Relaxed structures: Ti3Nb2Ru5

Films of Ti3Nb2Ru5 with (110) faces were cut to different thicknesses. Each has the bulk's composition, and bare surfaces. The in-plane lattice was held at the bulk's, and all atoms relaxed.

The (110) surface of Ti3Nb2Ru5 (P4/mmm), 4.3 Å film, relaxed in r2SCAN:
20
Lattice="15.6703 0 0 0 4.3639 0 0 0 15.1665" pbc="T T F"
Ti 1.526 2.182 6.54
Nb 4.687 2.182 6.465
Ti 7.835 2.182 6.527
Nb 10.983 2.182 6.465
Ti 14.144 2.182 6.54
Ru 0 0 6.64
Ru 3.142 0 6.654
Ru 6.261 0 6.654
Ru 9.409 0 6.654
Ru 12.528 0 6.654
Ru 0 2.182 8.527
Ru 3.142 2.182 8.513
Ru 6.261 2.182 8.512
Ru 9.409 2.182 8.512
Ru 12.528 2.182 8.513
Ti 1.526 0 8.627
Ti 7.835 0 8.64
Ti 14.144 0 8.627
Nb 4.687 0 8.701
Nb 10.983 0 8.701

The (110) surface of Ti3Nb2Ru5 (P4/mmm), 4.3 Å film, relaxed in PBEsol:
20
Lattice="15.5929 0 0 0 4.3329 0 0 0 15.1665" pbc="T T F"
Ti 1.518 2.166 6.543
Nb 4.664 2.166 6.471
Ti 7.796 2.166 6.53
Nb 10.929 2.166 6.471
Ti 14.075 2.166 6.543
Ru 0 0 6.647
Ru 3.122 0 6.66
Ru 6.233 0 6.66
Ru 9.36 0 6.66
Ru 12.471 0 6.66
Ru 0 2.166 8.52
Ru 3.122 2.166 8.506
Ru 6.233 2.166 8.506
Ru 9.36 2.166 8.506
Ru 12.471 2.166 8.506
Ti 1.518 0 8.624
Ti 7.796 0 8.637
Ti 14.075 0 8.624
Nb 4.664 0 8.695
Nb 10.929 0 8.695

The (110) surface of Ti3Nb2Ru5 (P4/mmm), 6.5 Å film, relaxed in r2SCAN:
30
Lattice="15.6703 0 0 0 4.3639 0 0 0 17.3329" pbc="T T F"
Nb 4.688 2.182 6.371
Ti 7.835 2.182 6.449
Nb 10.982 2.182 6.371
Ti 1.552 2.182 6.488
Ti 14.118 2.182 6.488
Ru 0 0 6.633
Ru 3.123 0 6.627
Ru 6.28 0 6.624
Ru 9.39 0 6.624
Ru 12.547 0 6.627
Ti 1.525 0 8.666
Nb 4.697 0 8.666
Ti 7.835 0 8.666
Nb 10.973 0 8.666
Ti 14.146 0 8.666
Ru 0 2.182 8.666
Ru 3.136 2.182 8.666
Ru 6.278 2.182 8.666
Ru 9.393 2.182 8.666
Ru 12.535 2.182 8.666
Ru 0 0 10.7
Ru 3.123 0 10.705
Ru 6.28 0 10.709
Ru 9.39 0 10.709
Ru 12.547 0 10.705
Ti 1.552 2.182 10.845
Ti 14.118 2.182 10.845
Ti 7.835 2.182 10.884
Nb 4.688 2.182 10.962
Nb 10.982 2.182 10.962

The (110) surface of Ti3Nb2Ru5 (P4/mmm), 6.5 Å film, relaxed in PBEsol:
30
Lattice="15.5929 0 0 0 4.3329 0 0 0 17.3329" pbc="T T F"
Nb 4.665 2.166 6.399
Nb 10.928 2.166 6.399
Ti 1.543 2.166 6.5
Ti 7.796 2.166 6.461
Ti 14.05 2.166 6.5
Ru 0 0 6.645
Ru 3.103 0 6.636
Ru 6.251 0 6.632
Ru 9.342 0 6.632
Ru 12.489 0 6.636
Ti 1.516 0 8.666
Nb 4.674 0 8.666
Ti 7.796 0 8.666
Nb 10.919 0 8.666
Ti 14.076 0 8.666
Ru 0 2.166 8.666
Ru 3.113 2.166 8.666
Ru 6.253 2.166 8.666
Ru 9.34 2.166 8.666
Ru 12.48 2.166 8.666
Ru 0 0 10.688
Ru 3.103 0 10.697
Ru 6.251 0 10.701
Ru 9.342 0 10.701
Ru 12.489 0 10.697
Ti 1.543 2.166 10.833
Ti 14.05 2.166 10.833
Nb 4.665 2.166 10.934
Ti 7.796 2.166 10.872
Nb 10.928 2.166 10.934
